Crystal record: CdSn4Se5 (R-3m)

CdSn4Se5 was built from MgSn4Se5 (R-3m) by replacing Mg by Cd.

VASP relaxed the cell in r2SCAN, with PBE PAW potentials (Se, Cd, Sn_d), a 450 eV cutoff, Gaussian smearing of 0.1 eV. A copy was also relaxed with PBEsol (VASP) and the machine-learned potential PET-OMat-S.

Computing times, on virtual CPUs of a shared Intel Xeon server
Method | k-points | One run
r2SCAN (VASP) | 8×8×8 | 3.6 min on 16 CPUs
PBEsol (VASP) | 8×8×8 | 4.4 min on 2 CPUs
PET-OMat-S | n/a | under 1 s on 1 CPU
One run is the wall time to compute the 10-atom cell from scratch, at fixed geometry with those k-points, plus any analysis of its bands, orbitals and charges, which differs between methods.

Trigonal, R-3m (No. 166, hexagonal axes), with a = 4.224 Å, c = 51.372 Å
Cd 3a (0, 0, 0)
Se 3b (0, 0, 1/2), 6c (0, 0, 0.0985), 6c (0, 0, 0.3032)
Sn 6c (0, 0, 0.2008), 6c (0, 0, 0.3978)

Cd has 6 Se at 2.89 Å; Sn has 6 Se at 3.00 to 3.01 Å.

At 0 K, PET-OMat-S finds a vibration that is very soft or unstable.

Property | r2SCAN | PBEsol | PET-OMat-S
Formation energy (eV/atom) | −0.450 | −0.446 | −0.446
Volume per atom (Å³) | 26.45 | 25.58 | 26.99
Bulk modulus (GPa) | n/a | n/a | 49

It has no band gap in r2SCAN.